Crystal record: Dy6Mn23Ge (Fm-3m)

The starting structure is that of Er6Zn23Ge (Fm-3m), with Er replaced by Dy, and Zn replaced by Mn.

VASP relaxed the atoms and the lattice in PBE, with PBE PAW potentials (Mn_pv, Ge_d, Dy_3), a 520 eV cutoff, Gaussian smearing of 0.1 eV and 4×4×4 k-points along the computed cell's own vectors. The spins are collinear and spin–orbit coupling is left out, so no moment has an orbital part. An atom's moment is the part within a sphere round it, so the atoms' moments needn't add up to the cell's. In a test, such moments on V to Ni lay typically 0.2 to 0.4 μB from measured ordered moments.

Computing times, on virtual CPUs of a shared Intel Xeon server
Method | k-points | Work | Runs | Total CPU time
PBE (VASP) | 4×4×4 | 1 cell of 30 atoms, relaxed | 13 | 67 h
A total includes any relaxation, mostly from another method's geometry, and further runs for band edges, spin states, other properties or references, whose cells and meshes can differ.

The 4f electrons of Dy are frozen in the core, as in Dy³⁺, so no computed moment includes theirs. By Hund's rules the free ion has 10 μB, from spin and orbit together, and a crystal's field can lower that. The PBE formation energy is against the pure elements, each relaxed by the same method, and has no fitted corrections. In a test on known compounds, such values lay typically 0.05 eV per atom from measured enthalpies, and over 0.18 in one case of ten.

The crystal is cubic (Fm-3m). Its 30-atom cell in fractional coordinates:
a, b, c = 8.703, 8.703, 8.703 Å; α, β, γ = 60°, 60°, 60°
Mn 0.8768 0.8768 0.3697
Mn 0.8768 0.3697 0.8768
Mn 0.3697 0.8768 0.8768
Mn 0.8768 0.8768 0.8768
Mn 0.1232 0.1232 0.6303
Mn 0.1232 0.6303 0.1232
Mn 0.6303 0.1232 0.1232
Mn 0.1232 0.1232 0.1232
Mn 0 0 0.5
Mn 0.5 0 0.5
Mn 0 0.5 0.5
Mn 0.5 0.5 0
Mn 0 0.5 0
Mn 0.5 0 0
Mn 0 0 0
Mn 0.6768 0.6768 0.9697
Mn 0.6768 0.9697 0.6768
Mn 0.9697 0.6768 0.6768
Mn 0.6768 0.6768 0.6768
Mn 0.3232 0.3232 0.0303
Mn 0.3232 0.0303 0.3232
Mn 0.0303 0.3232 0.3232
Mn 0.3232 0.3232 0.3232
Ge 0.5 0.5 0.5
Dy 0.721 0.721 0.279
Dy 0.279 0.721 0.279
Dy 0.721 0.279 0.279
Dy 0.279 0.279 0.721
Dy 0.721 0.279 0.721
Dy 0.279 0.721 0.721

Spin moments in μB, without the 4f electrons of Dy, in the same order of atoms:
PBE: 2.50 2.50 2.50 2.50 2.50 2.50 2.50 2.50 −2.65 −2.65 −2.65 −2.65 −2.65 −2.65 −2.94 2.38 2.38 2.38 2.38 2.38 2.38 2.38 2.38 0.00 0.02 0.02 0.02 0.02 0.02 0.02

Property | Method and value
Net spin moment of the 30-atom cell, without the 4f electrons of Dy | PBE gives 20.78 μB
Formation energy | PBE gives 0.054 eV/atom
Volume | PBE gives 15.54 Å³ per atom

In PBE the state given has antiparallel spins that don't cancel, and no gap or one of under 0.1 eV. Its spins started with sizes of 4 μB on Mn. The crystal was relaxed from a start with parallel spins. No other order was tried, so the true one is left open. The relaxation kept the symmetry of the atoms and their starting spins. Any distortions of under 0.02 Å were then averaged out.

As the formation energy is positive, the crystal is unstable against its elements in this method.